Relaxed structures: MnCo2Pb

A uniaxial stress strained MnCo2Pb along [001]. Positive strain is tensile. The atoms and the rest of the lattice relaxed, so that the only stress is the imposed one.

MnCo2Pb (Fm-3m), spin-polarized, relaxed in PBEsol (Quantum ESPRESSO):
{"group": "Fm-3m", "cell": {"a": 6.002}, "sites": [["Co", "8c", 0.25, 0.25, 0.25], ["Mn", "4a", 0, 0, 0], ["Pb", "4b", 0, 0, 0.5]]}

MnCo2Pb (Fm-3m), spin-polarized, relaxed in MS-B86bl (VASP):
{"group": "Fm-3m", "cell": {"a": 6.071}, "sites": [["Co", "8c", 0.25, 0.25, 0.25], ["Mn", "4a", 0, 0, 0], ["Pb", "4b", 0, 0, 0.5]]}

MnCo2Pb (Fm-3m), -1.5% uniaxial strain along [001], spin-polarized, relaxed in PBEsol (Quantum ESPRESSO):
{"group": "I4/mmm", "cell": {"a": 4.27, "c": 5.912}, "sites": [["Co", "4d", 0, 0.5, 0.25], ["Mn", "2a", 0, 0, 0], ["Pb", "2b", 0, 0, 0.5]]}

MnCo2Pb (Fm-3m), -1.5% uniaxial strain along [001], spin-polarized, relaxed in r2SCAN (VASP):
{"group": "I4/mmm", "cell": {"a": 4.324, "c": 5.992}, "sites": [["Co", "4d", 0, 0.5, 0.25], ["Mn", "2a", 0, 0, 0], ["Pb", "2b", 0, 0, 0.5]]}

MnCo2Pb (Fm-3m), -1.5% uniaxial strain along [001], spin-polarized, relaxed in MS-B86bl (VASP):
{"group": "I4/mmm", "cell": {"a": 4.316, "c": 5.979}, "sites": [["Co", "4d", 0, 0.5, 0.25], ["Mn", "2a", 0, 0, 0], ["Pb", "2b", 0, 0, 0.5]]}

MnCo2Pb (Fm-3m), -0.75% uniaxial strain along [001], spin-polarized, relaxed in PBEsol (Quantum ESPRESSO):
{"group": "I4/mmm", "cell": {"a": 4.257, "c": 5.957}, "sites": [["Co", "4d", 0, 0.5, 0.25], ["Mn", "2a", 0, 0, 0], ["Pb", "2b", 0, 0, 0.5]]}

MnCo2Pb (Fm-3m), -0.75% uniaxial strain along [001], spin-polarized, relaxed in r2SCAN (VASP):
{"group": "I4/mmm", "cell": {"a": 4.313, "c": 6.037}, "sites": [["Co", "4d", 0, 0.5, 0.25], ["Mn", "2a", 0, 0, 0], ["Pb", "2b", 0, 0, 0.5]]}

MnCo2Pb (Fm-3m), -0.75% uniaxial strain along [001], spin-polarized, relaxed in MS-B86bl (VASP):
{"group": "I4/mmm", "cell": {"a": 4.305, "c": 6.025}, "sites": [["Co", "4d", 0, 0.5, 0.25], ["Mn", "2a", 0, 0, 0], ["Pb", "2b", 0, 0, 0.5]]}

MnCo2Pb (Fm-3m), +0.75% uniaxial strain along [001], spin-polarized, relaxed in PBEsol (Quantum ESPRESSO):
{"group": "I4/mmm", "cell": {"a": 4.232, "c": 6.048}, "sites": [["Co", "4d", 0, 0.5, 0.25], ["Mn", "2a", 0, 0, 0], ["Pb", "2b", 0, 0, 0.5]]}

MnCo2Pb (Fm-3m), +0.75% uniaxial strain along [001], spin-polarized, relaxed in r2SCAN (VASP):
{"group": "I4/mmm", "cell": {"a": 4.29, "c": 6.128}, "sites": [["Co", "4d", 0, 0.5, 0.25], ["Mn", "2a", 0, 0, 0], ["Pb", "2b", 0, 0, 0.5]]}

MnCo2Pb (Fm-3m), +0.75% uniaxial strain along [001], spin-polarized, relaxed in MS-B86bl (VASP):
{"group": "I4/mmm", "cell": {"a": 4.281, "c": 6.116}, "sites": [["Co", "4d", 0, 0.5, 0.25], ["Mn", "2a", 0, 0, 0], ["Pb", "2b", 0, 0, 0.5]]}

MnCo2Pb (Fm-3m), +1.5% uniaxial strain along [001], spin-polarized, relaxed in PBEsol (Quantum ESPRESSO):
{"group": "I4/mmm", "cell": {"a": 4.219, "c": 6.093}, "sites": [["Co", "4d", 0, 0.5, 0.25], ["Mn", "2a", 0, 0, 0], ["Pb", "2b", 0, 0, 0.5]]}

MnCo2Pb (Fm-3m), +1.5% uniaxial strain along [001], spin-polarized, relaxed in r2SCAN (VASP):
{"group": "I4/mmm", "cell": {"a": 4.278, "c": 6.174}, "sites": [["Co", "4d", 0, 0.5, 0.25], ["Mn", "2a", 0, 0, 0], ["Pb", "2b", 0, 0, 0.5]]}

MnCo2Pb (Fm-3m), +1.5% uniaxial strain along [001], spin-polarized, relaxed in MS-B86bl (VASP):
{"group": "I4/mmm", "cell": {"a": 4.27, "c": 6.162}, "sites": [["Co", "4d", 0, 0.5, 0.25], ["Mn", "2a", 0, 0, 0], ["Pb", "2b", 0, 0, 0.5]]}

MnCo2Pb (Fm-3m), +1.5% uniaxial strain along [001], other dimensions held, spin-polarized, relaxed in PBEsol (Quantum ESPRESSO):
{"group": "I4/mmm", "cell": {"a": 4.244, "c": 6.093}, "sites": [["Co", "4d", 0, 0.5, 0.25], ["Mn", "2a", 0, 0, 0], ["Pb", "2b", 0, 0, 0.5]]}

MnCo2Pb (Fm-3m), +1.5% uniaxial strain along [001], other dimensions held, spin-polarized, relaxed in r2SCAN (VASP):
{"group": "I4/mmm", "cell": {"a": 4.301, "c": 6.174}, "sites": [["Co", "4d", 0, 0.5, 0.25], ["Mn", "2a", 0, 0, 0], ["Pb", "2b", 0, 0, 0.5]]}

MnCo2Pb (Fm-3m), +1.5% uniaxial strain along [001], other dimensions held, spin-polarized, relaxed in MS-B86bl (VASP):
{"group": "I4/mmm", "cell": {"a": 4.293, "c": 6.162}, "sites": [["Co", "4d", 0, 0.5, 0.25], ["Mn", "2a", 0, 0, 0], ["Pb", "2b", 0, 0, 0.5]]}
